Computed properties of GeGaBiSe (P3m1)

This crystal was modelled from GeGaSbSe (P3m1) by replacing Sb by Bi.

Method
Structure relaxed by r2SCAN+D3(BJ) in the program VASP. Relaxed separately: the hybrid HSE06+D3(BJ) (VASP) and rev-vdW-DF2 (VASP).

Computing times, on virtual CPUs of a shared Intel Xeon server
Method | k-points | One run
r2SCAN+D3(BJ) (VASP) | 8×8×4 | not given
r2SCAN+D3(BJ) (GPAW) | 8×8×4 | 94 s on 2 CPUs
rev-vdW-DF2 (VASP) | 8×8×4 | not given
SCAN (GPAW) | 8×8×4 | 2.4 min on 2 CPUs
revPBE0 (VASP) | 5×5×2 | not given
HSE06+D3(BJ) (VASP) | 4×4×2 | not given
One run is the wall time to compute the 4-atom cell from scratch, at fixed geometry with those k-points, plus any analysis of its bands, orbitals and charges, which differs between methods. Semilocal runs correct the energies, forces and stresses of HSE06+D3(BJ) (VASP) for a coarse k-mesh, and a single run's time leaves them out.

Spin-orbit coupling is left out of the properties listed below, though the crystal holds Bi. HSE06+D3(BJ) (VASP): In tests on layered crystals, this functional made a layer's own lattice about 1% too small, and put the layers about 3% too close. The HSE06+D3(BJ) k-mesh is coarse, which can put its gap about 0.05 eV off.

Properties
Property | r2SCAN+D3(BJ) | HSE06+D3(BJ) | rev-vdW-DF2
Band gap (eV) | 0.45 | 0.47 | 0.10
Formation energy (eV/atom) | −0.212 | −0.191 | −0.165
Volume per atom (Å³) | 28.06 | 26.67 | 28.31
Bulk modulus (GPa) | 31 | n/a | 32
Harmonic-mean electron mass (m_e) | 0.514 | 0.381 | n/a
Harmonic-mean hole mass (m_e) | n/a | 0.19 | n/a

In r2SCAN+D3(BJ) the gap is direct; the valence edge is mainly Bi p and Ge p; the conduction edge is mainly Ge p, Ga p and Bi p. revPBE0 typically makes a semiconductor's gap 0.6 eV too wide. The hybrid revPBE0 in the program VASP disagrees on the band gap, giving 1.15 eV. Local-orbital BLYP+D3 in the program SIESTA disagrees on the harmonic-mean electron mass, giving 0.177 m_e.

Stability
At 0 K, rev-vdW-DF2 finds no imaginary vibration at the zone centre.

Structure
data_GeGaBiSe
_symmetry_space_group_name_H-M 'P3m1'
_symmetry_Int_Tables_number 156
_cell_length_a 4.044
_cell_length_b 4.044
_cell_length_c 7.925
_cell_angle_alpha 90
_cell_angle_beta 90
_cell_angle_gamma 120
loop_
_atom_site_label
_atom_site_fract_x
_atom_site_fract_y
_atom_site_fract_z
Ga1 0 0 0.9891
Ge1 0 0 0.2928
Se1 0.6667 0.3333 0.8613
Bi1 0.3333 0.6667 0.4604

Ga has 1 Ge at 2.41 and 3 Se at 2.55 Å.